Relaxed structures: NbMo

One point defect at a time was put into NbMo: Nb vacancy (site 1 of 3); Nb vacancy (site 3 of 3). The perfect cell has 24 atoms. Its lattice was held, and the atoms relaxed.

NbMo (Cmm2), relaxed in PBEsol (VASP):
{"group": "Cmm2", "cell": {"a": 3.189, "b": 4.544, "c": 13.499}, "sites": [["Mo", "2a", 0, 0, 0.0028], ["Mo", "2a", 0, 0, 0.3361], ["Mo", "2b", 0, 0.5, 0.4942], ["Nb", "2a", 0, 0, 0.6606], ["Nb", "2b", 0, 0.5, 0.1691], ["Nb", "2b", 0, 0.5, 0.8373]]}

A neutral Nb vacancy (site 1 of 3) in NbMo (Cmm2), 24-atom cell, relaxed in r2SCAN (VASP):
23
Lattice="3.2135 4.594 0 -3.2135 4.594 0 3.2135 0 13.5824" pbc="T T T"
Mo -3.192 4.594 0.026
Mo -0.022 4.594 0.026
Nb 0 2.297 2.193
Nb 1.607 4.594 2.19
Nb 0 6.891 2.193
Nb -0.042 4.594 4.55
Nb 3.256 4.594 4.55
Nb 1.607 2.334 4.596
Nb 1.607 6.854 4.596
Mo 4.82 4.594 6.842
Mo 3.213 2.297 6.857
Mo 1.607 4.594 6.874
Mo 3.213 6.891 6.857
Mo 1.607 2.291 9.016
Mo -0.001 4.594 9.015
Mo 3.214 4.594 9.015
Mo 1.607 6.897 9.016
Nb 3.213 2.297 11.311
Nb 1.607 4.594 11.31
Nb 4.82 4.594 11.298
Nb 3.213 6.891 11.311
Mo 1.607 2.307 13.57
Mo 1.607 6.88 13.57

A neutral Nb vacancy (site 1 of 3) in NbMo (Cmm2), 24-atom cell, relaxed in PBEsol (VASP):
23
Lattice="3.189 4.5442 0 -3.189 4.5442 0 3.189 0 13.4985" pbc="T T T"
Mo -3.169 4.544 0.028
Mo -0.02 4.544 0.028
Nb 0 2.272 2.183
Nb 1.594 4.544 2.185
Nb 0 6.816 2.183
Nb -0.034 4.544 4.519
Nb 3.223 4.544 4.519
Nb 1.594 2.303 4.56
Nb 1.594 6.785 4.56
Mo 3.189 2.272 6.809
Mo 1.594 4.544 6.826
Mo 4.783 4.544 6.799
Mo 3.189 6.816 6.809
Mo 1.594 2.267 8.961
Mo -0.001 4.544 8.961
Mo 3.19 4.544 8.961
Mo 1.594 6.821 8.961
Nb 3.189 2.272 11.241
Nb 1.594 4.544 11.24
Nb 4.783 4.544 11.231
Nb 3.189 6.816 11.241
Mo 1.594 2.281 13.49
Mo 1.594 6.807 13.49

A neutral Nb vacancy (site 3 of 3) in NbMo (Cmm2), 24-atom cell, relaxed in r2SCAN (VASP):
23
Lattice="3.2135 4.594 0 -3.2135 4.594 0 3.2135 0 13.5824" pbc="T T T"
Nb 0 2.297 2.175
Nb -1.607 4.594 2.186
Nb 1.607 4.594 2.174
Nb 0 6.891 2.175
Nb 1.607 2.302 4.618
Nb -0.005 4.594 4.622
Nb 3.218 4.594 4.622
Nb 1.607 6.886 4.618
Mo 3.213 2.297 6.897
Mo 1.607 4.594 6.913
Mo 4.82 4.594 6.908
Mo 3.213 6.891 6.897
Mo 1.607 2.297 9.038
Mo 1.607 6.891 9.038
Mo -0.028 4.594 9.064
Mo 3.242 4.594 9.064
Nb 3.213 2.297 11.29
Nb 1.607 4.594 11.284
Nb 3.213 6.891 11.29
Mo 1.607 2.291 13.509
Mo 3.247 4.594 13.488
Mo 6.394 4.594 13.488
Mo 1.607 6.897 13.509

A neutral Nb vacancy (site 3 of 3) in NbMo (Cmm2), 24-atom cell, relaxed in PBEsol (VASP):
23
Lattice="3.189 4.5442 0 -3.189 4.5442 0 3.189 0 13.4985" pbc="T T T"
Nb 0 2.272 2.167
Nb -1.594 4.544 2.174
Nb 1.594 4.544 2.166
Nb 0 6.816 2.167
Nb 1.594 2.276 4.587
Nb -0.004 4.544 4.589
Nb 3.193 4.544 4.589
Nb 1.594 6.813 4.587
Mo 3.189 2.272 6.852
Mo 1.594 4.544 6.866
Mo 4.783 4.544 6.863
Mo 3.189 6.816 6.852
Mo 1.594 2.273 8.986
Mo -0.026 4.544 9.011
Mo 3.215 4.544 9.011
Mo 1.594 6.815 8.986
Nb 3.189 2.272 11.219
Nb 1.594 4.544 11.215
Nb 3.189 6.816 11.219
Mo 1.594 2.269 13.425
Mo 3.217 4.544 13.404
Mo 6.35 4.544 13.404
Mo 1.594 6.82 13.425
